Relaxed structures: Au3Cu3Ga

Films of Au3Cu3Ga with (0001) faces were cut to different thicknesses. Each has the bulk's composition, and bare surfaces. Indices refer to the conventional cell of the ordered crystal (P63/m). The in-plane lattice was held at the bulk's, and all atoms relaxed.

Au3Cu3Ga (P63/m), relaxed in PBEsol (GPAW):
{"group": "P6_3/m", "cell": {"a": 7.226, "c": 4.521}, "sites": [["Au", "6h", 0.0564, 0.2612, 0.75], ["Cu", "6h", 0.11, 0.4862, 0.25], ["Ga", "2d", "1/3", "2/3", 0.75]]}

The (0001) surface of Au3Cu3Ga (P63/m), 4.5 Å film, relaxed in r2SCAN (VASP):
14
Lattice="7.2524 0 0 -3.6262 6.2807 0 0 0 15.2482" pbc="T T F"
Au -0.538 1.592 6.356
Au 2.516 5.019 6.356
Au -1.978 5.951 6.356
Ga 0 4.187 6.533
Cu 4.14 0.681 6.624
Cu 2.146 2.355 6.624
Cu 4.592 3.245 6.624
Cu -0.966 3.036 8.624
Cu 1.48 3.926 8.624
Cu -0.514 5.599 8.624
Ga 3.626 2.094 8.715
Au 5.605 0.33 8.892
Au 1.11 1.262 8.892
Au 4.164 4.689 8.892

The (0001) surface of Au3Cu3Ga (P63/m), 4.5 Å film, relaxed in PBEsol (GPAW):
14
Lattice="7.2259 0 0 -3.613 6.2578 0 0 0 15.2482" pbc="T T F"
Au -0.542 1.578 6.382
Au 2.517 4.999 6.382
Au -1.975 5.938 6.382
Ga 0 4.172 6.524
Cu 4.124 0.672 6.617
Cu 2.133 2.35 6.617
Cu 4.582 3.236 6.617
Cu -0.969 3.022 8.632
Cu 1.48 3.908 8.632
Cu -0.511 5.586 8.632
Ga 3.613 2.086 8.724
Au 5.588 0.32 8.866
Au 1.096 1.258 8.866
Au 4.155 4.68 8.866

The (0001) surface of Au3Cu3Ga (P63/m), 6.7 Å film, relaxed in r2SCAN (VASP):
21
Lattice="7.2524 0 0 -3.6262 6.2807 0 0 0 17.4963" pbc="T T F"
Au -0.55 1.634 6.39
Au 2.486 4.988 6.39
Au -1.937 5.94 6.39
Ga 0 4.187 6.481
Cu 4.121 0.685 6.583
Cu 2.159 2.369 6.583
Cu 4.599 3.226 6.583
Au 5.592 0.345 8.748
Au 1.129 1.265 8.748
Ga 3.626 2.094 8.748
Cu -0.956 3.063 8.748
Cu 1.452 3.921 8.748
Au 4.157 4.67 8.748
Cu -0.496 5.577 8.748
Cu 4.121 0.685 10.913
Cu 2.159 2.369 10.913
Cu 4.599 3.226 10.913
Ga 0 4.187 11.015
Au -0.55 1.634 11.106
Au 2.486 4.988 11.106
Au -1.937 5.94 11.106

The (0001) surface of Au3Cu3Ga (P63/m), 6.7 Å film, relaxed in PBEsol (GPAW):
21
Lattice="7.2259 0 0 -3.613 6.2578 0 0 0 17.4963" pbc="T T F"
Au -0.548 1.608 6.408
Au 2.494 4.979 6.408
Au -1.946 5.929 6.408
Ga 0 4.172 6.495
Cu 4.105 0.673 6.584
Cu 2.144 2.367 6.584
Cu 4.591 3.218 6.584
Au 5.574 0.332 8.748
Au 1.113 1.264 8.748
Ga 3.613 2.086 8.748
Cu -0.959 3.041 8.748
Cu 1.459 3.907 8.748
Au 4.151 4.662 8.748
Cu -0.5 5.568 8.748
Cu 4.105 0.673 10.912
Cu 2.144 2.367 10.912
Cu 4.591 3.218 10.912
Ga 0 4.172 11.001
Au -0.548 1.608 11.088
Au 2.494 4.979 11.088
Au -1.946 5.929 11.088

The (0001) surface of Au3Cu3Ga (P63/m), 9.0 Å film, relaxed in r2SCAN (VASP):
28
Lattice="7.2524 0 0 -3.6262 6.2807 0 0 0 19.7445" pbc="T T F"
Au -0.54 1.624 6.378
Au 2.49 5.001 6.378
Au -1.949 5.937 6.378
Ga 0 4.187 6.489
Cu 4.113 0.671 6.573
Cu 2.151 2.383 6.573
Cu 4.614 3.227 6.573
Au 5.564 0.352 8.739
Au 1.149 1.286 8.739
Cu -0.946 3.057 8.745
Cu 1.452 3.933 8.745
Au 4.165 4.643 8.739
Cu -0.506 5.572 8.745
Ga 3.626 2.094 8.755
Cu 4.132 0.709 10.999
Au -0.539 1.638 11.006
Cu 2.174 2.348 10.999
Cu 4.572 3.224 10.999
Ga 0 4.187 10.989
Au 2.477 4.995 11.006
Au -1.938 5.928 11.006
Cu -0.988 3.054 13.171
Cu 1.475 3.898 13.171
Cu -0.487 5.61 13.171
Ga 3.626 2.094 13.255
Au 5.575 0.344 13.367
Au 1.136 1.28 13.367
Au 4.167 4.656 13.367

The (0001) surface of Au3Cu3Ga (P63/m), 9.0 Å film, relaxed in PBEsol (GPAW):
28
Lattice="7.2259 0 0 -3.613 6.2578 0 0 0 19.7445" pbc="T T F"
Au -0.543 1.605 6.395
Au 2.494 4.985 6.395
Au -1.951 5.925 6.395
Ga 0 4.172 6.481
Cu 4.1 0.667 6.578
Cu 2.14 2.374 6.578
Cu 4.598 3.217 6.578
Au 5.553 0.338 8.739
Au 1.129 1.28 8.739
Cu -0.954 3.039 8.741
Cu 1.458 3.913 8.741
Au 4.156 4.64 8.739
Cu -0.505 5.565 8.741
Ga 3.613 2.086 8.78
Cu 4.118 0.693 11.004
Au -0.543 1.618 11.005
Cu 2.155 2.345 11.004
Cu 4.567 3.219 11.004
Ga 0 4.172 10.964
Au 2.484 4.978 11.005
Au -1.94 5.92 11.005
Cu -0.985 3.04 13.166
Cu 1.473 3.884 13.166
Cu -0.487 5.591 13.166
Au 5.564 0.333 13.349
Au 1.119 1.273 13.349
Ga 3.613 2.086 13.263
Au 4.156 4.652 13.349

The (0001) surface of Au3Cu3Ga (P63/m), 11.2 Å film, relaxed in PBEsol (GPAW):
35
Lattice="7.2259 0 0 -3.613 6.2578 0 0 0 21.9926" pbc="T T F"
Au -0.53 1.608 6.391
Au 2.486 4.995 6.391
Au -1.956 5.913 6.391
Ga 0 4.172 6.489
Cu 4.094 0.67 6.572
Cu 2.146 2.377 6.572
Cu 4.598 3.21 6.572
Au 5.559 0.346 8.73
Au 1.133 1.271 8.73
Cu -0.957 3.041 8.739
Cu 1.458 3.908 8.739
Au 4.147 4.642 8.73
Cu -0.501 5.566 8.739
Ga 3.613 2.086 8.774
Cu 4.117 0.688 10.996
Au -0.544 1.633 10.996
Cu 2.151 2.349 10.996
Cu 4.571 3.221 10.996
Ga 0 4.172 10.996
Au 2.471 4.97 10.996
Au -1.927 5.913 10.996
Ga 3.613 2.086 13.219
Au 5.559 0.346 13.263
Au 1.133 1.271 13.263
Cu -0.957 3.041 13.254
Cu 1.458 3.908 13.254
Au 4.147 4.642 13.263
Cu -0.501 5.566 13.254
Cu 4.094 0.67 15.421
Cu 2.146 2.377 15.421
Cu 4.598 3.21 15.421
Ga 0 4.172 15.504
Au -0.53 1.608 15.601
Au 2.486 4.995 15.601
Au -1.956 5.913 15.601
